Relaxed structures: Pt3Se4Te2

Biaxial strain was applied to Pt3Se4Te2 in the (0001) plane. Positive strain is tensile. Indices refer to the conventional cell of the ordered crystal (P-3m1). The atoms and the rest of the lattice relaxed, so that the only stress is the imposed one.

Pt3Se4Te2 (P-3m1), -0.75% biaxial strain in the (0001) plane, relaxed in PBE+D3(BJ) (VASP):
{"group": "P-3m1", "cell": {"a": 3.846, "c": 14.842}, "sites": [["Pt", "1b", 0, 0, 0.5], ["Pt", "2c", 0, 0, 0.182], ["Se", "2d", "1/3", "2/3", 0.2694], ["Se", "2d", "1/3", "2/3", 0.5834], ["Te", "2d", "1/3", "2/3", 0.9133]]}

Pt3Se4Te2 (P-3m1), +0.75% biaxial strain in the (0001) plane, relaxed in PBE+D3(BJ) (VASP):
{"group": "P-3m1", "cell": {"a": 3.904, "c": 14.544}, "sites": [["Pt", "1b", 0, 0, 0.5], ["Pt", "2c", 0, 0, 0.1812], ["Se", "2d", "1/3", "2/3", 0.2685], ["Se", "2d", "1/3", "2/3", 0.583], ["Te", "2d", "1/3", "2/3", 0.9134]]}

Pt3Se4Te2 (P-3m1), +1.5% biaxial strain in the (0001) plane, relaxed in PBE+D3(BJ) (VASP):
{"group": "P-3m1", "cell": {"a": 3.933, "c": 14.405}, "sites": [["Pt", "1b", 0, 0, 0.5], ["Pt", "2c", 0, 0, 0.181], ["Se", "2d", "1/3", "2/3", 0.2682], ["Se", "2d", "1/3", "2/3", 0.5828], ["Te", "2d", "1/3", "2/3", 0.9133]]}

Pt3Se4Te2 (P-3m1), +1.5% biaxial strain in the (0001) plane, other dimensions held, relaxed in PBE+D3(BJ) (VASP):
{"group": "P-3m1", "cell": {"a": 3.933, "c": 14.689}, "sites": [["Pt", "1b", 0, 0, 0.5], ["Pt", "2c", 0, 0, 0.181], ["Se", "2d", "1/3", "2/3", 0.267], ["Se", "2d", "1/3", "2/3", 0.5818], ["Te", "2d", "1/3", "2/3", 0.9121]]}
